Trigonal AuAg2Cd from first principles

AuAg2Cd was built from AuAg2In (P3m1; itself made from Ag by substitution) by replacing In by Cd.

PBE: plane-wave DFT (VASP), gave the structure
PET-OMat-S: machine-learned potential, relaxed for itself

Computing times, on virtual CPUs of a shared server
Method | k-points | One run
PBE (VASP) | 14×14×4 | 40 s on 1 CPU
PET-OMat-S | n/a | under 1 s on 1 CPU
One run is the wall time to compute the 4-atom cell from scratch, at fixed geometry with those k-points, plus any analysis of its bands, orbitals and charges, which differs between methods.

The plasma energy is the unscreened one, from the bands' slopes on the Fermi surface, which was sampled on a fine grid of its own, and not on the k-mesh. It is not the plasmon's energy, which is shifted by transitions between bands. Among metals that have been measured, Drude fits to optical data mostly come within 10% of such values for simple and noble metals. They are up to about 40% lower for transition metals and their compounds, and lower still for strongly correlated ones. The mean over directions is a root mean square. Spin-orbit coupling can matter with Au: in tests on metals with 5d elements, it lowered the plasma energy by 5% typically and 17% at most. The product ρλ of resistivity and mean free path follows from the Fermi surface alone, which was sampled on a fine grid of its own, and not on the k-mesh. It assumes one mean free path λ for all electrons, and gives neither ρ nor λ by itself. The smaller it is, the less resistivity a thin film's or wire's surfaces add. As a guide to real films it is rough: among metals that have been measured, fits to resistivity against thickness match it for some, and are larger for most, at times tenfold. The mean over directions is a harmonic one. Spin-orbit coupling can matter with Au: in tests on W and Pt, it raised ρλ by 10 to 25%.

The crystal is trigonal (P3m1). Its primitive cell in POSCAR format:
AuAg2Cd
1.0
3.0023 0 0
-1.5012 2.6001 0
0 0 9.57
Ag Cd Au
2 1 1
Direct
0.6667 0.3333 0.1196
0 0 0.8759
0 0 0.3749
0.6667 0.3333 0.6297

Property | PBE | PET-OMat-S
Formation energy (eV/atom) | −0.036 | −0.049
Volume per atom (Å³) | 18.68 | 18.69
Drude plasma energy (mean over directions), in eV | 7.85 | n/a
Resistivity times mean free path, ρλ (mean over directions), in 10⁻¹⁶ Ω m² | 10.1 | n/a

It has no band gap in PBE.

At 0 K, PBE finds no imaginary vibration at the zone centre.